Y3PdNiCuSi3 (P-6)

Y3PdNiCuSi3 was modelled from Y3PdNiCuAl3 (P-6) by replacing Al by Si.

Method
Our DFT code relaxed the cell in r2SCAN, with our DFT code's soft PAW datasets, plane waves to 500 eV, Gaussian smearing of 0.1 eV. A copy was also relaxed with PBEsol (our DFT code) and the machine-learned potential SevenNet-0.

Computing times, on virtual CPUs of a shared AMD EPYC server
Method | k-points | One run
r2SCAN (our DFT code) | 5×5×8 | 51 s on 1 CPU
PBEsol (our DFT code) | 5×5×8 | 31 s on 1 CPU
r2SCAN (our DFT code, second run) | 5×5×8 | 42 s on 1 CPU
TM (VASP) | 5×5×8 | not given
SevenNet-0 | n/a | under 1 s on 1 CPU
One run is the wall time to compute the 9-atom cell from scratch, at fixed geometry with those k-points, plus any analysis of its bands, orbitals and charges, which differs between methods.

The properties listed below are for a state with no moment on Ni. The density of states is a broadened average over interpolated bands, and can be 20% or more from the value at the Fermi level itself.

Structure
data_Y3PdNiCuSi3
_symmetry_space_group_name_H-M 'P-6'
_symmetry_Int_Tables_number 174
_cell_length_a 6.937
_cell_length_b 6.937
_cell_length_c 3.813
_cell_angle_alpha 90
_cell_angle_beta 90
_cell_angle_gamma 120
loop_
_atom_site_label
_atom_site_fract_x
_atom_site_fract_y
_atom_site_fract_z
Si1 0.228 0.2281 0.5
Ni1 0 0 0
Cu1 0.6667 0.3333 0.5
Y1 0.4072 0.0025 0
Pd1 0.3333 0.6667 0.5

Stability
At 0 K, PBEsol finds no imaginary vibration at the zone centre.

Properties
Formation energy (eV/atom): r2SCAN gives −0.742, PBEsol gives −0.774, SevenNet-0 gives −0.722
Volume per atom (Å³): r2SCAN gives 17.65, PBEsol gives 17.21, SevenNet-0 gives 17.99
Bulk modulus (GPa): r2SCAN gives 112, PBEsol gives 117, SevenNet-0 gives 99
Density of states at E_F (states/eV per atom): r2SCAN gives 0.28, PBEsol gives 0.32
Shear modulus (GPa): r2SCAN gives 59, PBEsol gives 61, SevenNet-0 gives 19
Debye temperature from elasticity (K): r2SCAN gives 398, PBEsol gives 403, SevenNet-0 gives 228
Highest phonon at Γ (cm⁻¹): PBEsol gives 292, SevenNet-0 gives 269

It has no band gap in r2SCAN.